Crystal record: Ta5Ir4Pd (P4/mmm)

This crystal was derived from Nb5Ir4Pd (P4/mmm) by replacing Nb by Ta.

VASP relaxed the cell in r2SCAN, with PBE PAW potentials (Pd, Ta_pv, Ir), a 500 eV cutoff, Gaussian smearing of 0.1 eV. A copy was also relaxed with the machine-learned potential PET-MAD-S 1.6 and optPBE-vdW (VASP).

Computing times, on virtual CPUs of a shared Intel Xeon server
Method | k-points | One run
r2SCAN (VASP) | 11×11×2 | not given
r2SCAN (GPAW) | 11×11×2 | 3.5 min on 8 CPUs
optPBE-vdW (VASP) | 11×11×2 | not given
revTPSS (VASP) | 11×11×2 | not given
PET-MAD-S 1.6 | n/a | under 1 s on 1 CPU
One run is the wall time to compute the 10-atom cell from scratch, at fixed geometry with those k-points, plus any analysis of its bands, orbitals and charges, which differs between methods.

optPBE-vdW is a nonlocal van der Waals functional whose exchange was fitted to molecular dimers. The density of states is a broadened average over interpolated bands, and can be 20% or more from the value at the Fermi level itself.

data_Ta5Ir4Pd
_symmetry_space_group_name_H-M 'P4/mmm'
_symmetry_Int_Tables_number 123
_cell_length_a 2.855
_cell_length_b 2.855
_cell_length_c 19.572
_cell_angle_alpha 90
_cell_angle_beta 90
_cell_angle_gamma 90
loop_
_atom_site_label
_atom_site_fract_x
_atom_site_fract_y
_atom_site_fract_z
Ta1 0 0 0
Ta2 0 0 0.1979
Ta3 0 0 0.3951
Pd1 0.5 0.5 0.5
Ir1 0.5 0.5 0.0986
Ir2 0.5 0.5 0.2977

Property | r2SCAN | PET-MAD-S 1.6 | optPBE-vdW
Formation energy (eV/atom) | −0.581 | −0.564 | −0.545
Volume per atom (Å³) | 15.95 | 16.00 | 16.33
Bulk modulus (GPa) | n/a | 222 | n/a
Density of states at E_F (states/eV per atom) | 0.70 | n/a | 0.76

It has no band gap in r2SCAN, and the states at the Fermi level are mainly Ta d and Ir d.

At 0 K, PET-MAD-S 1.6 finds no imaginary vibration in a supercell of 40 atoms.